Relaxed structures: MnRu3Co2

In MnRu3Co2, every Mn atom was replaced by Cr, Ni or Re. Each began in the structure of MnRu3Co2, and the atoms and the lattice relaxed within its symmetry.

MnRu3Co2 (Amm2), relaxed in r2SCAN (VASP):
{"group": "Amm2", "cell": {"a": 4.086, "b": 2.615, "c": 13.433}, "sites": [["Co", "2a", 0, 0, 0.5232], ["Co", "2b", 0.5, 0, 0.3084], ["Mn", "2a", 0, 0, 0.8621], ["Ru", "2a", 0, 0, 0.2007], ["Ru", "2b", 0.5, 0, 0.6376], ["Ru", "2b", 0.5, 0, 0.9679]]}

CrRu3Co2 (Amm2), relaxed in PBEsol (VASP):
{"group": "Amm2", "cell": {"a": 4.091, "b": 2.609, "c": 13.395}, "sites": [["Co", "2a", 0, 0, 0.5231], ["Co", "2b", 0.5, 0, 0.308], ["Cr", "2a", 0, 0, 0.8631], ["Ru", "2a", 0, 0, 0.1991], ["Ru", "2b", 0.5, 0, 0.6379], ["Ru", "2b", 0.5, 0, 0.9688]]}

NiRu3Co2 (Amm2), spin-polarized, relaxed in PBEsol (VASP):
{"group": "Amm2", "cell": {"a": 4.104, "b": 2.611, "c": 13.319}, "sites": [["Co", "2a", 0, 0, 0.5261], ["Co", "2b", 0.5, 0, 0.308], ["Ni", "2a", 0, 0, 0.8611], ["Ru", "2a", 0, 0, 0.1976], ["Ru", "2b", 0.5, 0, 0.6371], ["Ru", "2b", 0.5, 0, 0.9702]]}

ReRu3Co2 (Amm2), relaxed in PBEsol (VASP):
{"group": "Amm2", "cell": {"a": 4.146, "b": 2.644, "c": 13.612}, "sites": [["Co", "2a", 0, 0, 0.224], ["Co", "2b", 0.5, 0, 0.4437], ["Re", "2a", 0, 0, 0.8876], ["Ru", "2a", 0, 0, 0.5552], ["Ru", "2b", 0.5, 0, 0.1127], ["Ru", "2b", 0.5, 0, 0.7768]]}

ReRu3Co2 (Amm2), held on the lattice of MnRu3Co2, relaxed in r2SCAN (VASP):
{"group": "Amm2", "cell": {"a": 4.086, "b": 2.615, "c": 13.433}, "sites": [["Co", "2a", 0, 0, 0.5264], ["Co", "2b", 0.5, 0, 0.306], ["Re", "2a", 0, 0, 0.8624], ["Ru", "2a", 0, 0, 0.1945], ["Ru", "2b", 0.5, 0, 0.6375], ["Ru", "2b", 0.5, 0, 0.9732]]}

ReRu3Co2 (Amm2), held on the lattice of MnRu3Co2, relaxed in PBEsol (VASP):
{"group": "Amm2", "cell": {"a": 4.067, "b": 2.602, "c": 13.367}, "sites": [["Co", "2a", 0, 0, 0.5265], ["Co", "2b", 0.5, 0, 0.306], ["Re", "2a", 0, 0, 0.8623], ["Ru", "2a", 0, 0, 0.1943], ["Ru", "2b", 0.5, 0, 0.6376], ["Ru", "2b", 0.5, 0, 0.9734]]}
